Relaxed structures: ScHf4In5

One point defect at a time was put into ScHf4In5: In-on-Sc antisite; Hf-on-In antisite (site 3 of 3); N interstitial. The perfect cell has 40 atoms. Its lattice was held, and the atoms relaxed.

A neutral In-on-Sc antisite in ScHf4In5 (P4/mmm), 40-atom cell, relaxed in r2SCAN:
{"group": "I4/mmm", "cell": {"a": 6.224, "c": 44.264}, "sites": [["Hf", "4e", 0, 0, 0.1013], ["Hf", "4e", 0, 0, 0.1999], ["Hf", "4e", 0, 0, 0.3004], ["Hf", "4e", 0, 0, 0.3972], ["Hf", "8g", 0, 0.5, 0.1008], ["Hf", "8g", 0, 0.5, 0.2002], ["In", "2a", 0, 0, 0], ["In", "8f", 0.25, 0.25, 0.25], ["In", "16m", 0.2463, 0.2463, 0.4485], ["In", "16m", 0.2486, 0.2486, 0.1507], ["Sc", "2b", 0, 0, 0.5], ["Sc", "4c", 0, 0.5, 0]]}

A neutral In-on-Sc antisite in ScHf4In5 (P4/mmm), 40-atom cell, relaxed in PBEsol:
{"group": "I4/mmm", "cell": {"a": 6.175, "c": 43.799}, "sites": [["Hf", "4e", 0, 0, 0.1014], ["Hf", "4e", 0, 0, 0.2], ["Hf", "4e", 0, 0, 0.3003], ["Hf", "4e", 0, 0, 0.3973], ["Hf", "8g", 0, 0.5, 0.1009], ["Hf", "8g", 0, 0.5, 0.2002], ["In", "2a", 0, 0, 0], ["In", "8f", 0.25, 0.25, 0.25], ["In", "16m", 0.2467, 0.2467, 0.4486], ["In", "16m", 0.2488, 0.2488, 0.1508], ["Sc", "2b", 0, 0, 0.5], ["Sc", "4c", 0, 0.5, 0]]}

A neutral Hf-on-In antisite (site 3 of 3) in ScHf4In5 (P4/mmm), 40-atom cell, relaxed in r2SCAN:
{"group": "I4mm", "cell": {"a": 6.224, "c": 44.264}, "sites": [["Hf", "2a", 0, 0, 0.4001], ["Hf", "8c", 0.2479, 0.2479, 0.4491], ["Hf", "8c", 0.248, 0.248, 0.3509], ["Hf", "8c", 0.25, 0.25, 0.1497], ["Hf", "8c", 0.25, 0.25, 0.0501], ["In", "2a", 0, 0, 0.0998], ["In", "2a", 0, 0, 0.1999], ["In", "2a", 0, 0, 0.2999], ["In", "2a", 0, 0, 0.5002], ["In", "2a", 0, 0, 0.5999], ["In", "2a", 0, 0, 0.7], ["In", "2a", 0, 0, 0.8004], ["In", "2a", 0, 0, 0.9001], ["In", "2a", 0, 0, 0.9996], ["In", "4b", 0, 0.5, 0.0999], ["In", "4b", 0, 0.5, 0.2], ["In", "4b", 0, 0.5, 0.3004], ["In", "4b", 0, 0.5, 0.4], ["In", "4b", 0, 0.5, 0.4998], ["Sc", "8c", 0.2499, 0.2499, 0.2503]]}

A neutral Hf-on-In antisite (site 3 of 3) in ScHf4In5 (P4/mmm), 40-atom cell, relaxed in PBEsol:
{"group": "I4mm", "cell": {"a": 6.175, "c": 43.799}, "sites": [["Hf", "2a", 0, 0, 0.4001], ["Hf", "8c", 0.2479, 0.2479, 0.351], ["Hf", "8c", 0.248, 0.248, 0.4491], ["Hf", "8c", 0.25, 0.25, 0.1497], ["Hf", "8c", 0.25, 0.25, 0.05], ["In", "2a", 0, 0, 0.0998], ["In", "2a", 0, 0, 0.1999], ["In", "2a", 0, 0, 0.2999], ["In", "2a", 0, 0, 0.5002], ["In", "2a", 0, 0, 0.5999], ["In", "2a", 0, 0, 0.7], ["In", "2a", 0, 0, 0.8004], ["In", "2a", 0, 0, 0.9001], ["In", "2a", 0, 0, 0.9996], ["In", "4b", 0, 0.5, 0.0998], ["In", "4b", 0, 0.5, 0.2], ["In", "4b", 0, 0.5, 0.3003], ["In", "4b", 0, 0.5, 0.4001], ["In", "4b", 0, 0.5, 0.4998], ["Sc", "8c", 0.2499, 0.2499, 0.2503]]}

A neutral N interstitial in ScHf4In5 (P4/mmm), 40-atom cell, relaxed in r2SCAN:
{"group": "I4mm", "cell": {"a": 6.224, "c": 44.264}, "sites": [["Hf", "8c", 0.2471, 0.2471, 0.3511], ["Hf", "8c", 0.2478, 0.2478, 0.9518], ["Hf", "8c", 0.2499, 0.2499, 0.5516], ["Hf", "8c", 0.25, 0.25, 0.1505], ["In", "2a", 0, 0, 0.0019], ["In", "2a", 0, 0, 0.1011], ["In", "2a", 0, 0, 0.2003], ["In", "2a", 0, 0, 0.2966], ["In", "2a", 0, 0, 0.4064], ["In", "2a", 0, 0, 0.5016], ["In", "2a", 0, 0, 0.6011], ["In", "2a", 0, 0, 0.7006], ["In", "2a", 0, 0, 0.8012], ["In", "2a", 0, 0, 0.9009], ["In", "4b", 0, 0.5, 0.0017], ["In", "4b", 0, 0.5, 0.1011], ["In", "4b", 0, 0.5, 0.2005], ["In", "4b", 0, 0.5, 0.3012], ["In", "4b", 0, 0.5, 0.4018], ["N", "2a", 0, 0, 0.354], ["Sc", "8c", 0.2484, 0.2484, 0.7504]]}

A neutral N interstitial in ScHf4In5 (P4/mmm), 40-atom cell, relaxed in PBEsol:
{"group": "I4mm", "cell": {"a": 6.175, "c": 43.799}, "sites": [["Hf", "8c", 0.2475, 0.2475, 0.3511], ["Hf", "8c", 0.2477, 0.2477, 0.952], ["Hf", "8c", 0.2499, 0.2499, 0.5516], ["Hf", "8c", 0.25, 0.25, 0.1506], ["In", "2a", 0, 0, 0.002], ["In", "2a", 0, 0, 0.1011], ["In", "2a", 0, 0, 0.2005], ["In", "2a", 0, 0, 0.2965], ["In", "2a", 0, 0, 0.4063], ["In", "2a", 0, 0, 0.5017], ["In", "2a", 0, 0, 0.6011], ["In", "2a", 0, 0, 0.7006], ["In", "2a", 0, 0, 0.8012], ["In", "2a", 0, 0, 0.901], ["In", "4b", 0, 0.5, 0.0017], ["In", "4b", 0, 0.5, 0.1011], ["In", "4b", 0, 0.5, 0.2006], ["In", "4b", 0, 0.5, 0.3011], ["In", "4b", 0, 0.5, 0.4018], ["N", "2a", 0, 0, 0.3531], ["Sc", "8c", 0.2481, 0.2481, 0.7504]]}
